AgMnAs (P4/nmm)

AgMnAs was built from CuMnAs (P4/nmm) by replacing Cu by Ag.

How was it computed?
We optimised the atoms and lattice with plane-wave PBE in GPAW, keeping the symmetry. We then ran r2SCAN+rVV10 (VASP) on the result. For comparison we relaxed it with the machine-learned potential PET-OMat-S.

Computing times, on virtual CPUs of a shared server
Method | k-points | One run
PBE (GPAW) | 9×9×5 | 2.6 min on 2 CPUs
r2SCAN+rVV10 (VASP) | 9×9×5 | not given
PET-OMat-S | n/a | under 1 s on 1 CPU
One run is the wall time to compute the 6-atom cell from scratch, at fixed geometry with those k-points, plus any analysis of its bands, orbitals and charges, which differs between methods.

A machine-learned potential finds that this structure, once disturbed, distorts and gains at least 50 meV per atom. The density of states is a broadened average over interpolated bands, and can be 20% or more from the value at the Fermi level itself. In a related crystal, the density of states at E_F still moved on a denser k-mesh. The formation energy's elemental references include antiferromagnetic fcc Mn. Bulk AgMnAs was computed with one antiparallel order, which can lower its symmetry. At its relaxed geometry under PBE, the parallel order ends about 200 meV per magnetic atom higher, and no other order was tried.

Where are the atoms?
The crystal is tetragonal (P4/nmm). Its primitive cell in extended XYZ format, in Å:
6
Lattice="3.8484 0 0 0 3.8484 0 0 0 7.0442" pbc="T T T"
Mn 0 1.924 1.046
Mn 1.924 0 5.998
Ag 0 0 3.522
Ag 1.924 1.924 3.522
As 0 1.924 5.63
As 1.924 0 1.414

What does the calculation predict?
Property | PBE | PET-OMat-S | r2SCAN+rVV10
Formation energy (eV/atom) | 0.088 | 0.099 | n/a
Volume per atom (Å³) | 17.39 | 17.48 | n/a
Density of states at E_F (states/eV per atom) | 0.31 | n/a | 0.21

It has no band gap in PBE.

What is known of its stability?
At 0 K, PET-OMat-S finds almost no stiffness against one strain. In PBE it is unstable against its elements.